Relaxed structures: MgZnO2

Films of MgZnO2 with (010) faces were cut to different thicknesses. Each has the bulk's composition, and bare surfaces. Indices refer to the conventional cell of the ordered crystal (Cm). On the hexagonal axes of the simpler crystal in which Mg and Zn aren't told apart, (010) is of the type {11-20}. The in-plane lattice was held at the bulk's, and all atoms relaxed.

MgZnO2 (Cm), relaxed in r2SCAN (VASP):
{"group": "Cm", "cell": {"a": 11.71, "b": 3.264, "c": 5.616, "beta": 118.28}, "sites": [["Mg", "2a", 0.2486, 0.5, 0.0773], ["Mg", "2a", 0.4977, 0.5, 0.6641], ["O", "2a", 0.1888, 0, 0.8589], ["O", "2a", 0.1936, 0.5, 0.3587], ["O", "2a", 0.4396, 0.5, 0.2739], ["O", "2a", 0.443, 0, 0.7745], ["Zn", "2a", 0, 0.5, 0.167], ["Zn", "2a", 0.2493, 0, 0.5862]]}

The (010) surface of MgZnO2 (Cm), 4.9 Å film, relaxed in r2SCAN (VASP):
24
Lattice="10.312 0.015 0 -0.0452 5.6162 0 0 0 16.2704" pbc="T T F"
O 4.458 0.957 6.513
O 9.706 0.989 6.521
O 7 4.646 6.531
O 1.939 4.678 6.505
Mg 2.585 0.88 6.615
Mg 5.124 4.82 6.603
Zn 7.849 0.699 6.692
Zn 0.083 4.86 6.719
O 7.117 1.831 8.135
O 1.886 1.87 8.135
Zn 5.104 1.85 8.135
Mg 10.241 1.964 8.135
Zn 2.545 3.737 8.135
Mg 7.61 3.711 8.135
O 4.525 3.764 8.135
O 9.592 3.793 8.135
Zn 7.849 0.699 9.578
Zn 0.083 4.86 9.552
Mg 2.585 0.88 9.655
O 9.706 0.989 9.749
O 7 4.646 9.739
Mg 5.124 4.82 9.667
O 4.458 0.957 9.758
O 1.939 4.678 9.766

The (010) surface of MgZnO2 (Cm), 6.5 Å film, relaxed in r2SCAN (VASP):
32
Lattice="10.312 0.015 0 -0.0452 5.6162 0 0 0 17.9055" pbc="T T F"
O 4.43 0.96 6.461
O 1.938 4.66 6.518
O 7.003 4.691 6.524
Mg 2.561 0.86 6.637
O 9.742 0.961 6.558
Mg 5.127 4.842 6.582
Zn 7.881 0.727 6.729
Zn 0.091 4.827 6.832
Zn 5.112 1.888 7.997
O 7.109 1.862 8.124
Zn 2.544 3.711 8.105
Mg 7.644 3.743 8.078
O 4.534 3.782 8.104
O 1.914 1.847 8.162
Mg 10.269 1.931 8.151
O 9.61 3.763 8.202
O 4.477 0.948 9.703
O 7.047 4.663 9.743
Mg 2.51 0.928 9.827
Zn 7.723 0.911 9.801
O 9.712 0.981 9.802
O 1.93 4.663 9.782
Mg 5.09 4.732 9.754
Zn 10.245 4.704 9.908
Zn 5.27 2.027 11.073
Zn 2.703 3.527 11.177
Mg -0.006 2.026 11.323
Mg 7.695 3.676 11.268
O 4.563 3.762 11.348
O 1.869 1.875 11.381
O 7.117 1.859 11.387
O 9.564 3.776 11.445

The (010) surface of MgZnO2 (Cm), 8.2 Å film, relaxed in r2SCAN (VASP):
40
Lattice="10.312 0.015 0 -0.0452 5.6162 0 0 0 19.5407" pbc="T T F"
O 4.455 0.958 6.508
O 9.724 0.965 6.527
O 1.949 4.678 6.506
O 7.003 4.673 6.534
Mg 2.585 0.876 6.627
Mg 5.13 4.829 6.609
Zn 7.864 0.718 6.719
Zn 0.095 4.84 6.769
O 1.91 1.869 8.14
Zn 5.116 1.865 8.084
O 7.121 1.855 8.129
Mg 10.262 1.93 8.123
Zn 2.548 3.736 8.111
Mg 7.64 3.735 8.099
O 4.533 3.766 8.123
O 9.614 3.766 8.149
O 4.524 0.945 9.77
Zn 7.697 0.893 9.77
Mg 2.555 0.973 9.77
O 9.705 0.989 9.77
O 7.063 4.631 9.77
O 1.939 4.693 9.77
Mg 5.09 4.687 9.77
Zn 10.256 4.721 9.77
O 1.91 1.869 11.401
O 7.121 1.855 11.412
Mg 10.262 1.93 11.418
Zn 2.548 3.736 11.43
Mg 7.64 3.735 11.442
O 4.533 3.766 11.418
O 9.614 3.766 11.392
Zn 5.116 1.865 11.457
Zn 7.864 0.718 12.822
Zn 0.095 4.84 12.771
Mg 2.585 0.876 12.914
Mg 5.13 4.829 12.932
O 4.455 0.958 13.033
O 9.724 0.965 13.013
O 1.949 4.678 13.034
O 7.003 4.673 13.007
